Crystal record: Sc2InAlN4 (R3m)

Sc2InAlN4 was built from Sc2InAlN4 (R-3m; itself made from ScN by substitution) by rearranging the Al and Sc atoms into a pattern of space group R3m.

Method
Structure relaxed by PBEsol in the program VASP. Also run on that structure: r2SCAN (VASP). Relaxed separately: the machine-learned potential PET-MAD-S 1.6.

Computing times, on virtual CPUs of a shared server
Method | k-points | One run
PBEsol (VASP) | 9×9×9 | 3.5 min on 8 CPUs
r2SCAN (VASP) | 9×9×9 | 28 min on 8 CPUs
PET-MAD-S 1.6 | n/a | under 1 s on 1 CPU
One run is the wall time to compute the 16-atom cell from scratch, at fixed geometry with those k-points, plus any analysis of its bands, orbitals and charges, which differs between methods.

Structure
The crystal is trigonal (R3m). Its primitive cell in POSCAR format:
Sc2InAlN4
1.0
-3.1387 0 0
-1.5694 2.7182 0
-1.5694 -0.9061 -20.3157
N Al Sc In
8 2 4 2
Direct
0.1191 0.4405 0.3214
0.1195 0.9403 0.8208
0.8782 0.0609 0.1826
0.8773 0.5613 0.684
0.6287 0.6857 0.057
0.6279 0.1861 0.5582
0.3796 0.8102 0.4306
0.3691 0.3155 0.9464
0.999 0.0005 0.0015
0.7498 0.1251 0.3754
0.0039 0.498 0.4941
0.7451 0.6275 0.8824
0.253 0.3735 0.1206
0.2519 0.874 0.6221
0.4995 0.7503 0.2508
0.4986 0.2507 0.7521

Stability
At 0 K, PET-MAD-S 1.6 finds no imaginary vibration in a supercell of 64 atoms. In PBEsol another ordering, of space group R3m, lies 7 meV/atom lower.

Properties
Band gap (eV): PBEsol gives 0.99, r2SCAN gives 1.47
Formation energy (eV/atom): PBEsol gives −1.270, PET-MAD-S 1.6 gives −1.398
Volume per atom (Å³): PBEsol gives 10.83, PET-MAD-S 1.6 gives 10.84
Bulk modulus (GPa): PET-MAD-S 1.6 gives 212
Harmonic-mean electron mass (m_e): PBEsol gives 0.543, r2SCAN gives 0.605

In PBEsol the gap is indirect; the valence edge is mainly N p; the conduction edge is mainly Sc d.